Trigonal Mn2PI from first principles

Mn2PI was built from Mn2PBr (R-3m; itself made from MnS by substitution) by replacing Br by I.

Structure relaxed by PBEsol in the program Quantum ESPRESSO. Also run on that structure: r2SCAN (VASP). Relaxed separately: the machine-learned potential SevenNet-0.

Computing times, on virtual CPUs of a shared server
Method | k-points | One run
PBEsol (Quantum ESPRESSO) | 12×12×12 | 2.2 min on 8 CPUs
r2SCAN (VASP) | 12×12×12 | not given
SevenNet-0 | n/a | under 1 s on 1 CPU
One run is the wall time to compute the 4-atom cell from scratch, at fixed geometry with those k-points, plus any analysis of its bands, orbitals and charges, which differs between methods.

A machine-learned potential finds that this structure, once disturbed, distorts and gains at least 47 meV per atom. The formation energy's elemental references include the I2 molecule, antiferromagnetic fcc Mn and orthorhombic P. Bulk Mn2PI was computed with parallel spins. At its relaxed geometry under PBEsol, the lower of two antiparallel starts ends about 35 meV per magnetic atom lower, so the moment, gap and stability given are not the ground state's.

{"space_group": "R-3m (No. 166, hexagonal axes)", "abc_angstrom": [3.691, 3.691, 17.627], "angles": [90, 90, 120], "sites": [["P", "3b", 0, 0, 0.5], ["Mn", "6c", 0, 0, 0.2135], ["I", "3a", 0, 0, 0]]}

At 0 K, SevenNet-0 finds no imaginary vibration in a supercell of 16 atoms.

Property | Method and value
Formation energy (eV/atom) | PBEsol gives −0.163, SevenNet-0 gives −0.107
Spin moment per atom (μB) | PBEsol gives 1.33, r2SCAN gives 1.56
Volume per atom (Å³) | PBEsol gives 17.33, SevenNet-0 gives 21.19
Bulk modulus (GPa) | SevenNet-0 gives 44

It has no band gap in PBEsol, and the states at the Fermi level are mainly Mn d. Local-orbital PBEsol in the program CP2K has no result, as its relaxation didn't settle in 14 steps.